CdTlF6 (P-1)

CdTlF6 was built from HgTlF6 (P-1) by replacing Hg by Cd.

We optimised the atoms and lattice with plane-wave r2SCAN+D3(BJ) in our DFT code, keeping the symmetry. For comparison we relaxed it with the hybrid HSE06+D3(BJ) (our DFT code), rVV10 (our DFT code) and BEEF-vdW (VASP).

Computing times, on virtual CPUs of a shared Intel Xeon server
Method | k-points | One run
r2SCAN+D3(BJ) (our DFT code) | 9×8×7 | 4.3 min on 2 CPUs
rVV10 (our DFT code) | 9×8×7 | 2.7 min on 2 CPUs
BEEF-vdW (VASP) | 9×8×7 | not given
r2SCAN+D3(BJ)+SOC (our DFT code) | 9×8×7 | 5.5 min on 4 CPUs
HSE06+D3(BJ) (our DFT code) | 7×7×6 | 2.7 min on 6 CPUs
One run is the wall time to compute the 8-atom cell from scratch, at fixed geometry with those k-points, plus any analysis of its bands, orbitals and charges, which differs between methods.

To within 0.02 Å, the relaxed crystal has the higher symmetry R-3. In a test of crystals so near a higher symmetry, about one in twenty had stopped over 1 meV per atom short of its minimum. HSE06+D3(BJ) (our DFT code): In tests on layered crystals, this functional made a layer's own lattice about 1% too small, and put the layers about 3% too close. HSE06+D3(BJ) tends to make a metal's bands too wide and its moments too large, so a GGA is often nearer to measurement. BEEF-vdW is a GGA with nonlocal correlation for dispersion forces, fitted with surface chemistry in mind. The density of states is a broadened average over interpolated bands, and can be 20% or more from the value at the Fermi level itself.

The crystal is triclinic (P-1). Its primitive cell in extended XYZ format, in Å:
8
Lattice="5.2851 0.0878 -0.014 2.5676 4.6186 0.1456 2.6351 1.3998 5.1397" pbc="T T T"
F 3.542 2.893 3.918
F 6.945 3.214 1.354
F 4.285 4.512 1.405
F 6.203 1.594 3.866
F 5.999 4.547 3.965
F 4.489 1.559 1.306
Cd 5.244 3.053 2.636
Tl 0 0 0

Formation energy (eV/atom): r2SCAN+D3(BJ) gives −1.820, HSE06+D3(BJ) gives −1.585, rVV10 gives −1.713, BEEF-vdW gives −1.734
Volume per atom (Å³): r2SCAN+D3(BJ) gives 15.42, HSE06+D3(BJ) gives 17.12, rVV10 gives 15.35, BEEF-vdW gives 16.93
Bulk modulus (GPa): rVV10 gives 24
Density of states at E_F (states/eV per atom): r2SCAN+D3(BJ) gives 0.56, HSE06+D3(BJ) gives 0.31, rVV10 gives 1.02, BEEF-vdW gives 1.33
Shear modulus (GPa): rVV10 gives 10
Debye temperature from elasticity (K): rVV10 gives 179

It has no band gap in r2SCAN+D3(BJ), and the states at the Fermi level are mainly F p. It has none in HSE06+D3(BJ) either. Local-orbital LDA in the program SIESTA disagrees on the volume per atom, giving 13.72 Å³.

At 0 K, r2SCAN+D3(BJ) finds no imaginary vibration at the zone centre.